Tetragonal CaLaTeSe from first principles

CaLaTeSe was modelled from CaLaSe2 (P4/mmm) by making a 1 + 1 superlattice of Se and Te (001) planes.

Method
Our DFT code relaxed the cell in r2SCAN, with our DFT code's soft PAW datasets, plane waves to 500 eV, Gaussian smearing of 0.1 eV. That geometry also served for RPA@r2SCAN (VASP). A copy was also relaxed with the hybrid HSE06 (our DFT code) and PBEsol (our DFT code).

Computing times, on virtual CPUs of a shared AMD EPYC server
Method | k-points | One run
r2SCAN (our DFT code) | 8×8×6 | 42 s on 1 CPU
PBEsol (our DFT code) | 8×8×6 | 32 s on 1 CPU
r2SCAN+SOC (our DFT code) | 8×8×6 | 1.7 min on 2 CPUs
MVS (VASP) | 8×8×6 | not given
HSE06 (our DFT code) | 8×8×6 | 62 s on 4 CPUs
HSE12 (our DFT code) | 8×8×6 | 2 min on 4 CPUs
RPA@r2SCAN (VASP) | n/a | not given
One run is the wall time to compute the 4-atom cell from scratch, at fixed geometry with those k-points, plus any analysis of its bands, orbitals and charges, which differs between methods. The RPA's time for a cell covers about twenty starts of its program, on the primitive cell and several k-meshes, which count as one run.

The RPA's numerical error is about 5 meV per atom in a crystal with a clear gap and 15 in one without, or at times three times that, so it doesn't resolve smaller differences. HSE06 tends to make a metal's bands too wide and its moments too large, so a GGA is often nearer to measurement. The density of states is a broadened average over interpolated bands, and can be 20% or more from the value at the Fermi level itself.

Structure
The crystal is tetragonal (P4/mmm). Its primitive cell in extended XYZ format, in Å:
4
Lattice="4.4651 0 0 0 4.4651 0 0 0 6.18" pbc="T T T"
Ca 0 0 0
Te 0 0 3.09
Se 2.233 2.233 0
La 2.233 2.233 3.09

Properties
Property | r2SCAN | HSE06 | PBEsol | RPA@r2SCAN
Formation energy (eV/atom) | −1.988 | −1.919 | −1.744 | −1.869
Volume per atom (Å³) | 30.80 | 30.51 | 29.53 | n/a
Density of states within 0.4 eV of E_F (states/eV per atom) | 0.39 | 0.31 | 0.39 | n/a

It has no band gap in r2SCAN, and the states at the Fermi level are mainly La d. It has none in HSE06 or HSE12 either.

Stability
At 0 K, PBEsol finds no imaginary vibration at the zone centre.